MnVSi2 (P21)

The starting structure is that of CrSi (P2_13), with Cr replaced by equal parts of V and Mn in one ordered arrangement.

Method
Structure relaxed by PBEsol in the program GPAW. Also run on that structure: LDA (VASP). Relaxed separately: the machine-learned potential PET-OMat-S.

Computing times, on virtual CPUs of a shared server
Method | k-points | One run
PBEsol (GPAW) | 9×9×9 | 3.6 min on 8 CPUs
LDA (VASP) | 9×9×9 | not given
PET-OMat-S | n/a | under 1 s on 1 CPU
One run is the wall time to compute the 8-atom cell from scratch, at fixed geometry with those k-points, plus any analysis of its bands, orbitals and charges, which differs between methods.

The formation energy's elemental references include antiferromagnetic fcc Mn. Bulk MnVSi2 was computed with parallel spins. At its relaxed geometry under PBEsol, the lower of two antiparallel starts ends within 15 meV per magnetic atom, so the true order is left open.

Structure
The crystal is monoclinic (P21). Its primitive cell in JSON:
{"lattice_angstrom": [[4.5878, 0.0, -0.0527], [0.0, 4.6006, 0.0], [-0.0528, 0.0, 4.5892]], "species": ["Si", "Si", "Si", "Si", "V", "V", "Mn", "Mn"], "fractional": [[0.091, 0.8503, 0.6637], [0.3926, 0.6512, 0.1505], [0.909, 0.3503, 0.3363], [0.6074, 0.1512, 0.8495], [0.3965, 0.1356, 0.3632], [0.6035, 0.6356, 0.6368], [0.1183, 0.3629, 0.8573], [0.8817, 0.8629, 0.1427]]}

Properties
Property | Method and value
Formation energy (eV/atom) | PBEsol gives −0.501, PET-OMat-S gives −0.440
Spin moment per atom (μB) | PBEsol gives 0.18, LDA gives 0.12
Volume per atom (Å³) | PBEsol gives 12.11, PET-OMat-S gives 12.44
Bulk modulus (GPa) | PET-OMat-S gives 167

It has no band gap in PBEsol, and the states at the Fermi level are mainly Mn d and V d.

Stability
At 0 K, PET-OMat-S finds no imaginary vibration in a supercell of 64 atoms.